Relaxed structures: Si3Ge4

Hydrostatic pressure was applied to Si3Ge4. The atoms and the lattice relaxed at each pressure.

Si3Ge4 (C2/m), at 1 GPa, relaxed in r2SCAN (VASP):
{"group": "C2/m", "cell": {"a": 12.994, "b": 3.92, "c": 11.743, "beta": 95.77}, "sites": [["Ge", "4i", 0.0158, 0, 0.6947], ["Ge", "4i", 0.0902, 0.5, 0.9792], ["Ge", "4i", 0.1984, 0.5, 0.1623], ["Ge", "4i", 0.2305, 0.5, 0.5553], ["Si", "4i", 0.0515, 0.5, 0.5877], ["Si", "4i", 0.1237, 0, 0.8724], ["Si", "4i", 0.1618, 0, 0.2678]]}

Si3Ge4 (C2/m), at 1 GPa, relaxed in PBEsol (GPAW):
{"group": "C2/m", "cell": {"a": 13.022, "b": 3.93, "c": 11.765, "beta": 95.77}, "sites": [["Ge", "4i", 0.0157, 0, 0.6944], ["Ge", "4i", 0.0901, 0.5, 0.9792], ["Ge", "4i", 0.1984, 0.5, 0.1621], ["Ge", "4i", 0.2304, 0.5, 0.5552], ["Si", "4i", 0.0514, 0.5, 0.5876], ["Si", "4i", 0.1235, 0, 0.8723], ["Si", "4i", 0.1619, 0, 0.2677]]}

Si3Ge4 (C2/m), at 2 GPa, relaxed in r2SCAN (VASP):
{"group": "C2/m", "cell": {"a": 12.945, "b": 3.905, "c": 11.698, "beta": 95.77}, "sites": [["Ge", "4i", 0.0158, 0, 0.6946], ["Ge", "4i", 0.0902, 0.5, 0.9793], ["Ge", "4i", 0.1984, 0.5, 0.1623], ["Ge", "4i", 0.2305, 0.5, 0.5553], ["Si", "4i", 0.0515, 0.5, 0.5877], ["Si", "4i", 0.1236, 0, 0.8725], ["Si", "4i", 0.1618, 0, 0.2678]]}

Si3Ge4 (C2/m), at 2 GPa, relaxed in PBEsol (GPAW):
{"group": "C2/m", "cell": {"a": 12.972, "b": 3.915, "c": 11.72, "beta": 95.78}, "sites": [["Ge", "4i", 0.0157, 0, 0.6944], ["Ge", "4i", 0.0901, 0.5, 0.9791], ["Ge", "4i", 0.1984, 0.5, 0.1621], ["Ge", "4i", 0.2304, 0.5, 0.5552], ["Si", "4i", 0.0514, 0.5, 0.5876], ["Si", "4i", 0.1235, 0, 0.8723], ["Si", "4i", 0.1619, 0, 0.2677]]}

Si3Ge4 (C2/m), at 4 GPa, relaxed in r2SCAN (VASP):
{"group": "C2/m", "cell": {"a": 12.857, "b": 3.879, "c": 11.617, "beta": 95.77}, "sites": [["Ge", "4i", 0.0158, 0, 0.6946], ["Ge", "4i", 0.0902, 0.5, 0.9792], ["Ge", "4i", 0.1984, 0.5, 0.1622], ["Ge", "4i", 0.2305, 0.5, 0.5553], ["Si", "4i", 0.0515, 0.5, 0.5877], ["Si", "4i", 0.1236, 0, 0.8725], ["Si", "4i", 0.1618, 0, 0.2677]]}

Si3Ge4 (C2/m), at 4 GPa, relaxed in PBEsol (GPAW):
{"group": "C2/m", "cell": {"a": 12.88, "b": 3.887, "c": 11.635, "beta": 95.78}, "sites": [["Ge", "4i", 0.0157, 0, 0.6944], ["Ge", "4i", 0.0901, 0.5, 0.9791], ["Ge", "4i", 0.1983, 0.5, 0.162], ["Ge", "4i", 0.2304, 0.5, 0.5552], ["Si", "4i", 0.0514, 0.5, 0.5876], ["Si", "4i", 0.1235, 0, 0.8723], ["Si", "4i", 0.1619, 0, 0.2676]]}
